Crystal record: ZrTaSn (P4/nmm)

This crystal was derived from ZrTiSn (P4/nmm) by replacing Ti by Ta.

r2SCAN: meta-GGA DFT (our DFT code), gave the structure
PBEsol: plane-wave DFT (our DFT code), relaxed for itself

Computing times, on virtual CPUs of a shared AMD EPYC server
Method | k-points | One run
r2SCAN (our DFT code) | 10×10×5 | 52 s on 1 CPU
PBEsol (our DFT code) | 10×10×5 | 31 s on 1 CPU
SCAN (GPAW) | 10×10×5 | not given
HSE06 (our DFT code) | 8×8×4 | 55 s on 4 CPUs
HISS (our DFT code) | 8×8×4 | 77 s on 4 CPUs
One run is the wall time to compute the 6-atom cell from scratch, at fixed geometry with those k-points, plus any analysis of its bands, orbitals and charges, which differs between methods.

The plasma energy is the unscreened one, from the bands' slopes on the Fermi surface, which was sampled on a fine grid of its own, and not on the k-mesh. It is not the plasmon's energy, which is shifted by transitions between bands. Among metals that have been measured, Drude fits to optical data mostly come within 10% of such values for simple and noble metals. They are up to about 40% lower for transition metals and their compounds, and lower still for strongly correlated ones. The mean over directions is a root mean square, and can be far from the value in any one direction: here the values in the basal plane and along c differ by a factor of up to 1.7. Spin-orbit coupling can matter with Ta: in tests on metals with 5d elements, it lowered the plasma energy by 5% typically and 17% at most. The product ρλ of resistivity and mean free path follows from the Fermi surface alone, which was sampled on a fine grid of its own, and not on the k-mesh. It assumes one mean free path λ for all electrons, and gives neither ρ nor λ by itself. The smaller it is, the less resistivity a thin film's or wire's surfaces add. As a guide to real films it is rough: among metals that have been measured, fits to resistivity against thickness match it for some, and are larger for most, at times tenfold. The mean over directions is a harmonic one, and can be far from the value in any one direction: here the values in the basal plane and along c differ by a factor of up to 2.0. Spin-orbit coupling can matter with Ta: in tests on W and Pt, it raised ρλ by 10 to 25%.

Formation energy (eV/atom): r2SCAN gives −0.387, PBEsol gives −0.384
Volume per atom (Å³): r2SCAN gives 21.14, PBEsol gives 20.62
Drude plasma energy (mean over directions), in eV: r2SCAN gives 3.88, PBEsol gives 3.86
Resistivity times mean free path, ρλ (mean over directions), in 10⁻¹⁶ Ω m²: r2SCAN gives 18.4, PBEsol gives 17.4

It has no band gap in r2SCAN, and the states at the Fermi level are mainly Zr d and Ta d. It has none in HSE06 or HISS either.

At 0 K, PBEsol finds it unstable against strain.

The crystal is tetragonal (P4/nmm). Its primitive cell in POSCAR format:
ZrTaSn
1.0
4.0103 0 0
0 4.0103 0
0 0 7.8882
Ta Zr Sn
2 2 2
Direct
0 0 0
0.5 0.5 0
0.5 0 0.3594
0 0.5 0.6406
0.5 0 0.7344
0 0.5 0.2656